Relaxed structures: AgCuHgGeSe4

In AgCuHgGeSe4, every Se atom was replaced by S or Te. Each began in the structure of AgCuHgGeSe4, and the atoms and the lattice relaxed within its symmetry.

AgCuHgGeS4 (Ama2), relaxed in PBEsol (Quantum ESPRESSO):
{"group": "Ama2", "cell": {"a": 8.14, "b": 7.823, "c": 10.639}, "sites": [["Ag", "4b", 0.25, 0.2372, 0.7469], ["Cu", "4b", 0.25, 0.2431, 0.2487], ["Ge", "4a", 0, 0, 0.0049], ["Hg", "4a", 0, 0, 0.4899], ["S", "4b", 0.25, 0.0075, 0.3647], ["S", "4b", 0.25, 0.4761, 0.3813], ["S", "8c", 0.0172, 0.233, 0.1317]]}

AgCuHgGeTe4 (Ama2), relaxed in PBEsol (Quantum ESPRESSO):
{"group": "Ama2", "cell": {"a": 9.156, "b": 8.775, "c": 11.917}, "sites": [["Ag", "4b", 0.25, 0.2479, 0.7471], ["Cu", "4b", 0.25, 0.2447, 0.2477], ["Ge", "4a", 0, 0, 0.9992], ["Hg", "4a", 0, 0, 0.4947], ["Te", "4b", 0.25, 0.009, 0.3673], ["Te", "4b", 0.25, 0.4839, 0.3717], ["Te", "8c", 0.0127, 0.2416, 0.1361]]}

AgCuHgGeS4 (Ama2), held on the lattice of AgCuHgGeSe4, relaxed in r2SCAN (VASP):
{"group": "Ama2", "cell": {"a": 8.645, "b": 8.26, "c": 11.27}, "sites": [["Ag", "4b", 0.25, 0.2469, 0.7682], ["Cu", "4b", 0.25, 0.1798, 0.2086], ["Ge", "4a", 0, 0, 0.0112], ["Hg", "4a", 0, 0, 0.4798], ["S", "4b", 0.25, 0.0225, 0.3709], ["S", "4b", 0.25, 0.4944, 0.4037], ["S", "8c", 0.0131, 0.2227, 0.1288]]}

AgCuHgGeS4 (Ama2), held on the lattice of AgCuHgGeSe4, relaxed in PBEsol (Quantum ESPRESSO):
{"group": "Ama2", "cell": {"a": 8.607, "b": 8.193, "c": 11.084}, "sites": [["Ag", "4b", 0.25, 0.2504, 0.765], ["Cu", "4b", 0.25, 0.184, 0.2099], ["Ge", "4a", 0, 0, 0.0078], ["Hg", "4a", 0, 0, 0.4845], ["S", "4b", 0.25, 0.0209, 0.3711], ["S", "4b", 0.25, 0.497, 0.3993], ["S", "8c", 0.0122, 0.2256, 0.1312]]}
